Ru5Ni3 (Cmmm)

This crystal was modelled from Co5Ni3 (Cmmm) by replacing Co by Ru.

How was it computed?
The geometry is from r2SCAN (VASP, 500 eV cutoff) under symmetry constraints. Values from the machine-learned potential SevenNet-0 follow a separate relaxation.

Computing times, on virtual CPUs of a shared Intel Xeon server
Method | k-points | One run
r2SCAN (VASP) | 7×7×10 | not given
r2SCAN (GPAW) | 7×7×10 | 4.5 min on 8 CPUs
SevenNet-0 | n/a | under 1 s on 1 CPU
One run is the wall time to compute the 8-atom cell from scratch, at fixed geometry with those k-points, plus any analysis of its bands, orbitals and charges, which differs between methods.

The properties listed below are for a state with no moment on Ni. The density of states is a broadened average over interpolated bands, and can be 20% or more from the value at the Fermi level itself.

What does the calculation predict?
Method | Formation energy (eV/atom) | Volume per atom (Å³) | Bulk modulus (GPa) | Density of states at E_F (states/eV per atom)
r2SCAN | 0.191 | 12.52 | n/a | 1.21
SevenNet-0 | 0.130 | 12.84 | 252 | n/a

It has no band gap in r2SCAN, and the states at the Fermi level are mainly Ru d and Ni d.

What is known of its stability?
At 0 K, SevenNet-0 finds no imaginary vibration in a supercell of 64 atoms. In r2SCAN it is unstable against its elements.

Where are the atoms?
The crystal is orthorhombic, Cmmm (No. 65), with a = 7.343 Å, b = 7.393 Å, c = 3.689 Å. Its sites are Ru 2a (0, 0, 0), 4e (1/4, 1/4, 0), 4h (0.254, 0, 1/2); Ni 2b (0, 1/2, 0), 4j (0, 0.246, 1/2).